Crystal record: SrTi2Ir3 (P4/mmm)

SrTi2Ir3 was derived from CaTi2Ir3 (P4/mmm) by replacing Ca by La, then replacing La by Sr.

How was it computed?
Our DFT code relaxed the cell in r2SCAN, with our DFT code's soft PAW datasets, plane waves to 500 eV, Gaussian smearing of 0.1 eV. A copy was also relaxed with the hybrid HSE06 (our DFT code) and PBEsol (our DFT code).

Computing times, on virtual CPUs of a shared AMD EPYC server
Method | k-points | One run
r2SCAN (our DFT code) | 13×13×4 | 46 s on 1 CPU
r2SCAN (VASP) | 13×13×4 | not given
PBEsol (our DFT code) | 13×13×4 | 29 s on 1 CPU
LAK (VASP) | 13×13×4 | not given
HSE06 (our DFT code) | 11×11×3 | 34 s on 4 CPUs
HISS (our DFT code) | 11×11×3 | 35 s on 4 CPUs
One run is the wall time to compute the 6-atom cell from scratch, at fixed geometry with those k-points, plus any analysis of its bands, orbitals and charges, which differs between methods.

HSE06 tends to make a metal's bands too wide and its moments too large, so a GGA is often nearer to measurement. The density of states is a broadened average over interpolated bands, and can be 20% or more from the value at the Fermi level itself.

Where are the atoms?
data_SrTi2Ir3
_symmetry_space_group_name_H-M 'P4/mmm'
_symmetry_Int_Tables_number 123
_cell_length_a 3.091
_cell_length_b 3.091
_cell_length_c 10.87
_cell_angle_alpha 90
_cell_angle_beta 90
_cell_angle_gamma 90
loop_
_atom_site_label
_atom_site_fract_x
_atom_site_fract_y
_atom_site_fract_z
Sr1 0 0 0
Ti1 0 0 0.347
Ir1 0.5 0.5 0.5
Ir2 0.5 0.5 0.223

What does the calculation predict?
Property | Method and value
Formation energy (eV/atom) | r2SCAN gives −0.706, HSE06 gives −0.755, PBEsol gives −0.601
Volume per atom (Å³) | r2SCAN gives 17.31, HSE06 gives 17.16, PBEsol gives 16.90
Bulk modulus (GPa) | HSE06 gives 154, PBEsol gives 147
Density of states at E_F (states/eV per atom) | r2SCAN gives 0.56, HSE06 gives 0.48, PBEsol gives 0.61

It has no band gap in r2SCAN, and the states at the Fermi level are mainly Ti d and Ir d. It has none in HSE06 or HISS either.

What is known of its stability?
At 0 K, r2SCAN finds no imaginary vibration at the zone centre, though the machine-learned potential SevenNet-l3i5 finds it unstable, with imaginary vibration in a supercell of 24 atoms (down to 66i cm⁻¹).